Relaxed structures: MgZn2O3

In MgZn2O3, every Mg atom was replaced by Cu, Cd or Sn. Each began in the structure of MgZn2O3, and the atoms and the lattice relaxed within its symmetry.

SnZn2O3 (I-4m2), unstable to distortion according to a learned potential, relaxed in PBEsol (VASP):
{"group": "I-4m2", "cell": {"a": 3.355, "c": 14.779}, "sites": [["O", "2c", 0, 0.5, 0.25], ["O", "4f", 0, 0.5, 0.6063], ["Sn", "2b", 0, 0, 0.5], ["Zn", "4e", 0, 0, 0.1783]]}

CdZn2O3 (I-4m2), held on the lattice of MgZn2O3, relaxed in PBEsol (VASP):
{"group": "I-4m2", "cell": {"a": 3.242, "c": 13.525}, "sites": [["Cd", "2b", 0, 0, 0.5], ["O", "2c", 0, 0.5, 0.25], ["O", "4f", 0, 0.5, 0.6005], ["Zn", "4e", 0, 0, 0.1752]]}
